Trigonal As2ScB3N6 from first principles

As2ScB3N6 was derived from Ga2AlB3N6 (P3m1; itself made from BN by substitution) by replacing Ga by As, then replacing Al by Sc.

Method
Structure relaxed by PBE+D3(BJ) in the program VASP.

Computing times, on virtual CPUs of a shared server
Method | k-points | One run
PBE+D3(BJ) (VASP) | 13×13×2 | 5.2 min on 1 CPU
One run is the wall time to compute the 12-atom cell from scratch, at fixed geometry with those k-points, plus any analysis of its bands, orbitals and charges, which differs between methods.

A machine-learned potential finds that this structure, once disturbed, distorts and gains at least 382 meV per atom. The density of states is a broadened average over interpolated bands, and can be 20% or more from the value at the Fermi level itself.

Structure
The crystal is trigonal (P3m1). Its primitive cell in POSCAR format:
As2ScB3N6
1.0
2.7005 0 0
-1.3503 2.3387 0
0 0 21.3954
B N Sc As
3 6 1 2
Direct
0 0 0.0842
0 0 0.5687
0 0 0.9272
0.6667 0.3333 0.0842
0.3333 0.6667 0.3002
0.6667 0.3333 0.4397
0.3333 0.6667 0.5697
0.6667 0.3333 0.7122
0.3333 0.6667 0.9275
0 0 0.3833
0 0 0.2424
0 0 0.7607

Properties
Property | PBE+D3(BJ)
Formation energy (eV/atom) | −0.147
Volume per atom (Å³) | 11.26
Density of states within 0.4 eV of E_F (states/eV per atom) | 0.25

It has no band gap in PBE+D3(BJ), and the states at the Fermi level are mainly N p and Sc d. The tight-binding model GFN1-xTB disagrees on the volume per atom, giving 10.14 Å³.